Relaxed structures: W2SiC

In W2SiC, every W atom was replaced by Mo or Ta. Each began in the structure of W2SiC, and the atoms and the lattice relaxed within its symmetry.

W2SiC (Imm2), relaxed in r2SCAN+SOC (our DFT code):
{"group": "Imm2", "cell": {"a": 2.979, "b": 6.541, "c": 5.243}, "sites": [["C", "2a", 0, 0, 0.3334], ["Si", "2b", 0, 0.5, 0.3617], ["W", "4d", 0, 0.2802, 0.9858]]}

W2SiC (Imm2), relaxed in HISS (our DFT code):
{"group": "Imm2", "cell": {"a": 2.959, "b": 6.489, "c": 5.195}, "sites": [["C", "2b", 0, 0.5, 0.331], ["Si", "2a", 0, 0, 0.3623], ["W", "4d", 0, 0.2202, 0.9867]]}

Mo2SiC (Imm2), relaxed in OFR2 (VASP):
{"group": "Imm2", "cell": {"a": 2.979, "b": 7.006, "c": 4.569}, "sites": [["C", "2b", 0, 0.5, 0.2497], ["Mo", "4d", 0, 0.1976, 0.9841], ["Si", "2a", 0, 0, 0.4486]]}

Ta2SiC (Immm), relaxed in PBEsol (our DFT code):
{"group": "Immm", "cell": {"a": 2.975, "b": 5.141, "c": 7.487}, "sites": [["C", "2d", 0, 0.5, 0], ["Si", "2b", 0, 0.5, 0.5], ["Ta", "4i", 0, 0, 0.3068]]}

Ta2SiC (Immm), relaxed in r2SCAN+SOC (our DFT code):
{"group": "Immm", "cell": {"a": 2.978, "b": 5.24, "c": 7.489}, "sites": [["C", "2d", 0, 0.5, 0], ["Si", "2b", 0, 0.5, 0.5], ["Ta", "4i", 0, 0, 0.3067]]}

Ta2SiC (Immm), relaxed in OFR2 (VASP):
{"group": "Immm", "cell": {"a": 2.982, "b": 5.189, "c": 7.487}, "sites": [["C", "2b", 0, 0.5, 0.5], ["Si", "2d", 0, 0.5, 0], ["Ta", "4i", 0, 0, 0.1938]]}

Ta2SiC (Immm), relaxed in HISS (our DFT code):
{"group": "Immm", "cell": {"a": 2.96, "b": 5.243, "c": 7.441}, "sites": [["C", "2b", 0, 0.5, 0.5], ["Si", "2d", 0, 0.5, 0], ["Ta", "4i", 0, 0, 0.1934]]}

Ta2SiC (Immm), relaxed in HSE06 (our DFT code):
{"group": "Immm", "cell": {"a": 2.972, "b": 5.242, "c": 7.47}, "sites": [["C", "2b", 0, 0.5, 0.5], ["Si", "2d", 0, 0.5, 0], ["Ta", "4i", 0, 0, 0.1933]]}

Ta2SiC (Imm2), held on the lattice of W2SiC, relaxed in r2SCAN (our DFT code):
{"group": "Imm2", "cell": {"a": 2.98, "b": 6.539, "c": 5.246}, "sites": [["C", "2a", 0, 0, 0.2933], ["Si", "2b", 0, 0.5, 0.404], ["Ta", "4d", 0, 0.2958, 0.9847]]}

Ta2SiC (Imm2), held on the lattice of W2SiC, relaxed in PBEsol (our DFT code):
{"group": "Imm2", "cell": {"a": 2.959, "b": 6.593, "c": 5.147}, "sites": [["C", "2a", 0, 0, 0.248], ["Si", "2b", 0, 0.5, 0.4442], ["Ta", "4d", 0, 0.3026, 0.9872]]}

Ta2SiC (Imm2), held on the lattice of W2SiC, relaxed in OFR2 (VASP):
{"group": "Imm2", "cell": {"a": 2.98, "b": 6.535, "c": 5.225}, "sites": [["C", "2b", 0, 0.5, 0.2923], ["Si", "2a", 0, 0, 0.4031], ["Ta", "4d", 0, 0.2046, 0.9856]]}

Ta2SiC (Imm2), held on the lattice of W2SiC, relaxed in HSE06 (our DFT code):
{"group": "Imm2", "cell": {"a": 2.969, "b": 6.527, "c": 5.206}, "sites": [["C", "2b", 0, 0.5, 0.2468], ["Si", "2a", 0, 0, 0.4479], ["Ta", "4d", 0, 0.198, 0.986]]}
